Relaxed structures: LaScP2

In LaScP2, every La atom was replaced by Sm, Gd or Lu. Each began in the structure of LaScP2, and the atoms and the lattice relaxed within its symmetry.

LaScP2 (R-3m), relaxed in PBEsol (VASP):
{"group": "R-3m", "cell": {"a": 3.983, "c": 19.365}, "sites": [["La", "3a", 0, 0, 0], ["P", "6c", 0, 0, 0.24], ["Sc", "3b", 0, 0, 0.5]]}

LaScP2 (R-3m), relaxed in OFR2 (VASP):
{"group": "R-3m", "cell": {"a": 4.005, "c": 19.47}, "sites": [["La", "3a", 0, 0, 0], ["P", "6c", 0, 0, 0.2404], ["Sc", "3b", 0, 0, 0.5]]}

LaScP2 (R-3m), relaxed in WC (SIESTA):
{"group": "R-3m", "cell": {"a": 3.988, "c": 19.346}, "sites": [["La", "3a", 0, 0, 0], ["P", "6c", 0, 0, 0.2396], ["Sc", "3b", 0, 0, 0.5]]}

SmScP2 (R-3m), spin-polarized, relaxed in r2SCAN (VASP):
{"group": "R-3m", "cell": {"a": 3.965, "c": 19.299}, "sites": [["P", "6c", 0, 0, 0.2426], ["Sc", "3b", 0, 0, 0.5], ["Sm", "3a", 0, 0, 0]]}

GdScP2 (R-3m), spin-polarized, relaxed in r2SCAN (VASP):
{"group": "R-3m", "cell": {"a": 3.917, "c": 19.133}, "sites": [["Gd", "3a", 0, 0, 0], ["P", "6c", 0, 0, 0.2443], ["Sc", "3b", 0, 0, 0.5]]}

LuScP2 (R-3m), relaxed in PBEsol (VASP):
{"group": "R-3m", "cell": {"a": 3.787, "c": 18.536}, "sites": [["Lu", "3a", 0, 0, 0], ["P", "6c", 0, 0, 0.247], ["Sc", "3b", 0, 0, 0.5]]}

LuScP2 (R-3m), relaxed in OFR2 (VASP):
{"group": "R-3m", "cell": {"a": 3.807, "c": 18.633}, "sites": [["Lu", "3a", 0, 0, 0], ["P", "6c", 0, 0, 0.2473], ["Sc", "3b", 0, 0, 0.5]]}

LuScP2 (R-3m), relaxed in r2SCAN (VASP):
{"group": "R-3m", "cell": {"a": 3.839, "c": 18.787}, "sites": [["Lu", "3a", 0, 0, 0], ["P", "6c", 0, 0, 0.2472], ["Sc", "3b", 0, 0, 0.5]]}

LuScP2 (R-3m), relaxed in WC (SIESTA):
{"group": "R-3m", "cell": {"a": 3.784, "c": 18.523}, "sites": [["Lu", "3a", 0, 0, 0], ["P", "6c", 0, 0, 0.247], ["Sc", "3b", 0, 0, 0.5]]}

SmScP2 (R-3m), held on the lattice of LaScP2, spin-polarized, relaxed in PBEsol (VASP):
{"group": "R-3m", "cell": {"a": 3.983, "c": 19.365}, "sites": [["P", "6c", 0, 0, 0.2427], ["Sc", "3b", 0, 0, 0.5], ["Sm", "3a", 0, 0, 0]]}

SmScP2 (R-3m), held on the lattice of LaScP2, spin-polarized, relaxed in r2SCAN (VASP):
{"group": "R-3m", "cell": {"a": 4.038, "c": 19.668}, "sites": [["P", "6c", 0, 0, 0.2424], ["Sc", "3b", 0, 0, 0.5], ["Sm", "3a", 0, 0, 0]]}
